Relaxed structures: EuMo6Se8

One point defect at a time was put into EuMo6Se8: Se vacancy (3-fold site); Se-on-Mo antisite. The perfect cell has 30 atoms. Its lattice was held, and the atoms relaxed.

EuMo6Se8 (R-3), spin-polarized, relaxed in PBEsol:
{"group": "R-3", "cell": {"a": 9.374, "c": 11.936}, "sites": [["Eu", "3a", 0, 0, 0], ["Mo", "18f", 0.0168, 0.845, 0.4061], ["Se", "6c", 0, 0, 0.2412], ["Se", "18f", 0.0037, 0.3728, 0.7517]]}

A neutral Se vacancy (3-fold site) in EuMo6Se8 (R-3), 30-atom cell, spin-polarized, relaxed in PBEsol:
{"group": "R3", "cell": {"a": 9.374, "c": 23.871}, "sites": [["Eu", "3a", 0, 0, 0.5002], ["Eu", "3a", 0, 0, 0.9953], ["Mo", "9b", 0.0173, 0.8451, 0.297], ["Mo", "9b", 0.0179, 0.8512, 0.7967], ["Mo", "9b", 0.1686, 0.0119, 0.203], ["Mo", "9b", 0.1725, 0.0173, 0.7032], ["Se", "3a", 0, 0, 0.1195], ["Se", "3a", 0, 0, 0.3794], ["Se", "3a", 0, 0, 0.6209], ["Se", "9b", 0.0028, 0.3742, 0.1258], ["Se", "9b", 0.0041, 0.3723, 0.624], ["Se", "9b", 0.0273, 0.6926, 0.2095], ["Se", "9b", 0.0388, 0.7018, 0.7094]]}

A neutral Se-on-Mo antisite in EuMo6Se8 (R-3), 30-atom cell, spin-polarized, relaxed in PBEsol:
30
Lattice="4.6869 -8.118 0 9.3738 0 0 0 5.412 7.957" pbc="T T T"
Mo 3.83 -3.925 0.793
Mo 4.048 -1.263 0.843
Mo 6.226 -2.766 0.947
Se 1.767 -2.34 0.897
Se 5.913 -5.413 1.008
Se 9.417 -5.358 1.071
Se 6.41 -0.208 1.074
Se 9.444 -0.349 2.71
Se 12.339 -5.17 2.783
Se 3.439 0.038 2.922
Se 7.621 -3.055 3.043
Mo 3.127 -2.598 3.038
Mo 5.323 -4.125 3.094
Mo 5.5 -1.459 3.157
Eu 4.878 2.582 3.985
Mo 8.42 -1.249 4.831
Mo 10.894 -0.093 4.757
Se 2.037 2.473 4.929
Se 10.537 -2.681 4.952
Se 4.567 -2.879 5.06
Se 8.795 1.193 5.073
Se 6.034 0.067 5.234
Se 4.782 2.8 6.846
Se 2.961 -0.266 6.852
Se 7.622 -2.361 6.973
Mo 10.016 -1.337 7.048
Mo 7.826 0.184 7.12
Mo 10.303 1.307 7.07
Se 8.19 2.863 7.3
Eu 4.584 -2.496 7.925
